Crystal record: BaCa3Pd (Pm-3m)

BaCa3Pd was modelled from BaSr3Pd (Pm-3m) by replacing Sr by Ca.

Method
Our DFT code relaxed the cell in r2SCAN, with our DFT code's soft PAW datasets, plane waves to 500 eV, Gaussian smearing of 0.1 eV. A copy was also relaxed with PBEsol (our DFT code).

Computing times, on virtual CPUs of a shared AMD EPYC server
Method | k-points | One run
r2SCAN (our DFT code) | 6×6×6 | 34 s on 1 CPU
PBEsol (our DFT code) | 6×6×6 | 14 s on 1 CPU
TPSS (VASP) | 6×6×6 | not given
mBEEF (VASP) | 6×6×6 | not given
HSE06 (our DFT code) | 5×5×5 | 38 s on 2 CPUs
One run is the wall time to compute the 5-atom cell from scratch, at fixed geometry with those k-points, plus any analysis of its bands, orbitals and charges, which differs between methods.

The plasma energy is the unscreened one, from the bands' slopes on the Fermi surface, which was sampled on a fine grid of its own, and not on the k-mesh. It is not the plasmon's energy, which is shifted by transitions between bands. Among metals that have been measured, Drude fits to optical data mostly come within 10% of such values for simple and noble metals. They are up to about 40% lower for transition metals and their compounds, and lower still for strongly correlated ones. The resistivity is only the part that phonons cause in a perfect, ordered crystal, by the Boltzmann equation with harmonic phonons and no thermal expansion. In tests, half of 74 compounds measured 1.1 to 2 times r2SCAN's value, or 1.2 to 2.1 times PBEsol's, in part from their defects. A quarter measured more, carbides often several times as much, and a few about a third less than was computed.

Structure
The crystal is cubic (Pm-3m). Its primitive cell in extended XYZ format, in Å:
5
Lattice="5.7956 0 0 0 5.7956 0 0 0 5.7956" pbc="T T T"
Ca 0 2.898 2.898
Ca 2.898 0 2.898
Ca 2.898 2.898 0
Pd 2.898 2.898 2.898
Ba 0 0 0

Properties
Method | Formation energy (eV/atom) | Volume per atom (Å³) | Resistivity from phonons at 300 K (mean over directions), in μΩ cm | Drude plasma energy (mean over directions), in eV
r2SCAN | −0.310 | 38.93 | 44.4 | 2.69
PBEsol | −0.282 | 37.26 | 42.3 | 2.76

It has no band gap in r2SCAN. It has none in HSE06 either. LDA in the program GPAW has no result, as its relaxation didn't settle in 14 steps.

Stability
At 0 K, r2SCAN finds no imaginary vibration in a supercell of 40 atoms.